Crystal record: SrSiVBiO8 (P3)

This crystal was built from SrSiV2O8 (P-3) by replacing 50% of the V by Bi in an ordered pattern.

We optimised the atoms and lattice with plane-wave PBEsol in VASP, keeping the symmetry. We then ran G0W0@HSE06 (VASP) on the result.

Computing times, on virtual CPUs of a shared Intel Xeon server
Method | k-points | One run
PBEsol (VASP) | 5×5×4 | 1.9 min on 1 CPU
r2SCAN (VASP) | 5×5×4 | 4.3 min on 1 CPU
r2SCAN0 (VASP) | 3×3×2 | 3.5 min on 6 CPUs
HSE06 (VASP) | 3×3×3 | 6.1 min on 16 CPUs
G0W0@HSE06 (VASP) | 3×3×2 | 39 min on 16 CPUs
evGW@r2SCAN (VASP) | 3×3×2 | 29 min on 16 CPUs
G0W0+BSE (VASP) | 6×6×4 | 19 min on 16 CPUs
One run is the wall time to compute the 12-atom cell from scratch, at fixed geometry with those k-points, plus any analysis of its bands, orbitals and charges, which differs between methods. Semilocal runs correct the energies, forces and stresses of HSE06 (VASP) for a coarse k-mesh, and a single run's time leaves them out. The time of a method with +BSE in its name includes its semilocal bands and screening, but not the run whose gap it borrows.

A machine-learned potential finds that this structure, once disturbed, distorts and gains at least 16 meV per atom. The G0W0@HSE06 gap is rough, as its basis and k-mesh aren't fully converged. Spin-orbit coupling is left out of the properties listed below, though the crystal holds Bi.

The crystal is trigonal (P3). Its primitive cell in POSCAR format:
SrSiVBiO8
1.0
5.128 0 0
-2.564 4.441 0
0 0 6.9852
O Si Bi V Sr
8 1 1 1 1
Direct
0.3333 0.6667 0.0081
0.6667 0.3333 0.9556
0.9786 0.259 0.3499
0.9543 0.6985 0.661
0.741 0.7196 0.3499
0.3015 0.2558 0.661
0.2804 0.0214 0.3499
0.7442 0.0457 0.661
0 0 0.5084
0.3333 0.6667 0.2901
0.6667 0.3333 0.7206
0 0 0.9844

Property | Method and value
Band gap (eV) | PBEsol gives 1.31, G0W0@HSE06 gives 3.72
Formation energy (eV/atom) | PBEsol gives −2.083
Volume per atom (Å³) | PBEsol gives 13.26
Harmonic-mean electron mass (m_e) | PBEsol gives 0.646

In PBEsol the gap is nearly direct; the valence edge is mainly O p; the conduction edge is mainly O p. In GPAW, PBEsol gives a band gap of 1.42 eV. evGW@r2SCAN tends to overestimate gaps. The self-consistent evGW@r2SCAN in the program VASP gives a band gap of 3.76 eV. GAM in the program VASP disagrees on the volume per atom, giving 14.28 Å³. Excitons were added by the Bethe-Salpeter equation (G0W0+BSE, in VASP), on r2SCAN bands moved rigidly to the gap of G0W0@HSE06. In tests, such excitons' binding energies lay 10 to 90% above those of published calculations. The ions are held still. In a polar crystal their screening weakens the real binding, at times severalfold if it is well under 1 eV. The equation's k-mesh and limited bands can put its refractive index 5% off, or 10% near the absorption edge. Too narrow a borrowed gap puts the excitons too low by as much, and an index too high. In G0W0+BSE, the lowest direct exciton's binding energy is 1.10 eV, the lowest bright exciton's energy is 2.66 eV and the mean refractive index at 589 nm is 2.15. The binding energy counts from the smallest direct gap, and that exciton is bright.

At 0 K, PBEsol finds it unstable against strain, though r2SCAN in the program VASP finds no imaginary vibration at the zone centre.